Relaxed structures: LiZn

Films of LiZn with (110) faces were cut to different thicknesses. Each has the bulk's composition, and bare surfaces. The in-plane lattice was held at the bulk's, and all atoms relaxed.

The (110) surface of LiZn (Pm-3m), 4.3 Å film, relaxed in PBEsol (GPAW):
4
Lattice="4.2989 0 0 0 3.0394 0 0 0 15.143" pbc="T T F"
Li 2.153 0 5.958
Zn 0.004 1.52 6.926
Zn 2.153 1.52 8.217
Li 0.004 0 9.185

The (110) surface of LiZn (Pm-3m), 6.4 Å film, relaxed in PBEsol (GPAW):
6
Lattice="4.2989 0 0 0 3.0394 0 0 0 17.286" pbc="T T F"
Li 2.154 0 6.258
Zn 0.005 1.52 6.707
Li 0.005 0 8.643
Zn 2.154 1.52 8.643
Zn 0.005 1.52 10.579
Li 2.154 0 11.028

The (110) surface of LiZn (Pm-3m), 10.7 Å film, relaxed in PBEsol (GPAW):
10
Lattice="4.2989 0 0 0 3.0394 0 0 0 21.572" pbc="T T F"
Li 2.156 0 5.996
Zn 0.007 1.52 6.697
Zn 2.156 1.52 8.327
Li 0.007 0 8.77
Li 2.157 0 10.786
Zn 0.007 1.52 10.786
Li 0.008 0 12.802
Zn 2.157 1.52 13.245
Zn 0.008 1.52 14.875
Li 2.157 0 15.576
